Orthorhombic Ni2Cu2In3Sn from first principles

This crystal was modelled from Au2Cu2In3Sn (Pmm2; itself made from Au4In3Sn by substitution) by replacing Au by Ni.

Method
We optimised the atoms and lattice with plane-wave PBE, keeping the symmetry. For comparison we relaxed it with the machine-learned potential PET-OMat-S and r2SCAN.

Computing times, on virtual CPUs of a shared Intel Xeon (Granite Rapids) server
Method | k-points | One run
PBE | 11×10×4 | 3.6 min on 2 CPUs
r2SCAN | 11×10×4 | 3.1 min on 2 CPUs
PET-OMat-S | n/a | under 1 s on 1 CPU
One run is the wall time to compute the 8-atom cell from scratch, at fixed geometry with those k-points, plus any analysis of its bands, orbitals and charges, which differs between methods.

The density of states is a broadened average over interpolated bands, and can be 20% or more from the value at the Fermi level itself. The properties listed below are for a state with no moment on Ni.

Properties
Method | Formation energy (eV/atom) | Volume per atom (Å³) | Bulk modulus (GPa) | Density of states at E_F (states/eV per atom)
PBE | −0.015 | 17.52 | n/a | 0.50
PET-OMat-S | −0.025 | 17.32 | 83 | n/a
r2SCAN | −0.006 | 16.83 | n/a | 0.46

It has no band gap in PBE.

Stability
At 0 K, PET-OMat-S finds it unstable, with imaginary vibration in a supercell of 64 atoms (down to 30i cm⁻¹).

Structure
The crystal is orthorhombic (Pmm2). Its primitive cell in extended XYZ format, in Å:
8
Lattice="-3.449 0 0 0 -4.0948 0 0 0 9.9224" pbc="T T T"
Cu 0 -2.047 5.684
Cu 0 0 4.216
In 0 -2.047 8.539
In 0 0 1.354
In -1.724 0 6.531
Sn -1.724 -2.047 3.406
Ni -1.724 -2.047 0.768
Ni -1.724 0 9.192